Computed properties of IrNiCuAl3 (P4mm)

IrNiCuAl3 was built from IrRhCuAl3 (P4mm; itself made from IrAl by substitution) by replacing Rh by Ni.

Method
VASP relaxed the cell in PBE, with PBE PAW potentials (Al, Ni, Cu, Ir), a 500 eV cutoff, Gaussian smearing of 0.1 eV. A copy was also relaxed with the machine-learned potential SevenNet-0.

Computing times, on virtual CPUs of a shared server
Method | k-points | One run
PBE (VASP) | 12×12×4 | 1.9 min on 1 CPU
r2SCAN (VASP) | 12×12×4 | 7.1 min on 1 CPU
SevenNet-0 | n/a | under 1 s on 1 CPU
One run is the wall time to compute the 6-atom cell from scratch, at fixed geometry with those k-points, plus any analysis of its bands, orbitals and charges, which differs between methods.

The properties listed below are for a state with no moment on Ni. The plasma energy is the unscreened one, from the bands' slopes on the Fermi surface, which was sampled on a fine grid of its own, and not on the k-mesh. It is not the plasmon's energy, which is shifted by transitions between bands. Among metals that have been measured, Drude fits to optical data mostly come within 10% of such values for simple and noble metals. They are up to about 40% lower for transition metals and their compounds, and lower still for strongly correlated ones. The mean over directions is a root mean square, and can be far from the value in any one direction: here the values in the basal plane and along c differ by a factor of up to 1.6. Spin-orbit coupling can matter with Ir: in tests on metals with 5d elements, it lowered the plasma energy by 5% typically and 17% at most. The product ρλ of resistivity and mean free path follows from the Fermi surface alone, which was sampled on a fine grid of its own, and not on the k-mesh. It assumes one mean free path λ for all electrons, and gives neither ρ nor λ by itself. The smaller it is, the less resistivity a thin film's or wire's surfaces add. As a guide to real films it is rough: among metals that have been measured, fits to resistivity against thickness match it for some, and are larger for most, at times tenfold. The mean over directions is a harmonic one, and can be far from the value in any one direction: here the values in the basal plane and along c differ by a factor of up to 2.4. Spin-orbit coupling can matter with Ir: in tests on W and Pt, it raised ρλ by 10 to 25%.

Structure
Tetragonal, P4mm (No. 99), with a = 2.973 Å, c = 8.862 Å
Al 1a (0, 0, 0.989), 1a (0, 0, 0.675), 1a (0, 0, 0.335)
Cu 1b (1/2, 1/2, 0.506)
Ni 1b (1/2, 1/2, 0.831)
Ir 1b (1/2, 1/2, 0.164)

Properties
Formation energy (eV/atom): PBE gives −0.610, SevenNet-0 gives −0.621
Volume per atom (Å³): PBE gives 13.06, SevenNet-0 gives 13.20
Drude plasma energy (mean over directions), in eV: PBE gives 4.44
Resistivity times mean free path, ρλ (mean over directions), in 10⁻¹⁶ Ω m²: PBE gives 18.4

It has no band gap in PBE.

Stability
At 0 K, SevenNet-0 finds it unstable, with imaginary vibration in a supercell of 24 atoms (down to 40i cm⁻¹).